Relaxed structures: In2GaAlS6

Hydrostatic pressure was applied to In2GaAlS6. The atoms and the lattice relaxed at each pressure.

In2GaAlS6 (P-6m2), unstable to distortion according to a learned potential, relaxed in PBE (GPAW):
{"group": "P-6m2", "cell": {"a": 4.006, "c": 15.471}, "sites": [["Al", "1e", "2/3", "1/3", 0], ["Ga", "1d", "1/3", "2/3", 0.5], ["In", "2g", 0, 0, 0.2479], ["S", "1a", 0, 0, 0], ["S", "1b", 0, 0, 0.5], ["S", "2h", "1/3", "2/3", 0.3356], ["S", "2i", "2/3", "1/3", 0.1592]]}

In2GaAlS6 (P-6m2), at 0.5 GPa, relaxed in PBE (GPAW):
{"group": "P-6m2", "cell": {"a": 3.998, "c": 15.437}, "sites": [["Al", "1e", "2/3", "1/3", 0], ["Ga", "1d", "1/3", "2/3", 0.5], ["In", "2g", 0, 0, 0.2479], ["S", "1a", 0, 0, 0], ["S", "1b", 0, 0, 0.5], ["S", "2h", "1/3", "2/3", 0.3357], ["S", "2i", "2/3", "1/3", 0.1592]]}

In2GaAlS6 (P-6m2), at 1 GPa, relaxed in PBE (GPAW):
{"group": "P-6m2", "cell": {"a": 3.989, "c": 15.404}, "sites": [["Al", "1e", "2/3", "1/3", 0], ["Ga", "1d", "1/3", "2/3", 0.5], ["In", "2g", 0, 0, 0.2479], ["S", "1a", 0, 0, 0], ["S", "1b", 0, 0, 0.5], ["S", "2h", "1/3", "2/3", 0.3358], ["S", "2i", "2/3", "1/3", 0.1592]]}

In2GaAlS6 (P-6m2), at 2 GPa, relaxed in PBE (GPAW):
{"group": "P-6m2", "cell": {"a": 3.973, "c": 15.341}, "sites": [["Al", "1e", "2/3", "1/3", 0], ["Ga", "1d", "1/3", "2/3", 0.5], ["In", "2g", 0, 0, 0.2479], ["S", "1a", 0, 0, 0], ["S", "1b", 0, 0, 0.5], ["S", "2h", "1/3", "2/3", 0.336], ["S", "2i", "2/3", "1/3", 0.1591]]}
